Crystal record: AgInPb5 (P4/mmm)

This crystal was modelled from AgInGa5 (P4/mmm) by replacing Ga by Pb.

We optimised the atoms and lattice with plane-wave r2SCAN in our DFT code, keeping the symmetry. We then ran the hybrid HISS+SOC (our DFT code) on the result. For comparison we relaxed it with the hybrid HSE06 (our DFT code) and PBEsol (our DFT code).

Computing times, on virtual CPUs of a shared AMD EPYC server
Method | k-points | One run
r2SCAN (our DFT code) | 9×9×4 | 56 s on 1 CPU
r2SCAN (VASP) | 9×9×4 | not given
PBEsol (our DFT code) | 9×9×4 | 39 s on 1 CPU
MS-PBEl (VASP) | 9×9×4 | not given
r2SCAN+SOC (our DFT code) | 9×9×4 | 61 s on 2 CPUs
HISS+SOC (our DFT code) | 7×7×3 | 95 s on 16 CPUs
HSE06 (our DFT code) | 7×7×3 | 52 s on 4 CPUs
One run is the wall time to compute the 7-atom cell from scratch, at fixed geometry with those k-points, plus any analysis of its bands, orbitals and charges, which differs between methods.

A machine-learned potential finds that this structure, once disturbed, distorts and gains at least 46 meV per atom. HSE06 tends to make a metal's bands too wide and its moments too large, so a GGA is often nearer to measurement. HISS+SOC tends to make a metal's bands too wide and its moments too large, so a GGA is often nearer to measurement. HISS is a doubly range-separated hybrid on PBE, with exact exchange only at middle range. The density of states is a broadened average over interpolated bands, and can be 20% or more from the value at the Fermi level itself.

The crystal is tetragonal (P4/mmm). Its primitive cell in extended XYZ format, in Å:
7
Lattice="0 -3.3894 3.3894 0 3.3894 3.3894 -9.1429 0 0" pbc="T T T"
Pb 0 0 3.389
Pb -2.377 1.695 1.695
Pb -6.766 1.695 1.695
Pb -2.377 -1.695 1.695
Pb -6.766 -1.695 1.695
Ag 0 0 0
In -4.571 0 3.389

Formation energy (eV/atom): r2SCAN gives 0.092, HSE06 gives 0.087, PBEsol gives 0.113
Volume per atom (Å³): r2SCAN gives 30.01, HSE06 gives 29.89, PBEsol gives 29.03
Bulk modulus (GPa): PBEsol gives 44
Density of states at E_F (states/eV per atom): r2SCAN gives 0.49, HSE06 gives 0.35, PBEsol gives 0.51, HISS+SOC gives 0.38
Highest phonon at Γ (cm⁻¹): PBEsol gives 107

It has no band gap in r2SCAN. It has none in HISS+SOC or HSE06 either.

At 0 K, PBEsol finds no imaginary vibration at the zone centre, though the machine-learned potential PET-MAD-S 1.6 finds a vibration that is very soft or unstable. In r2SCAN it is unstable against its elements.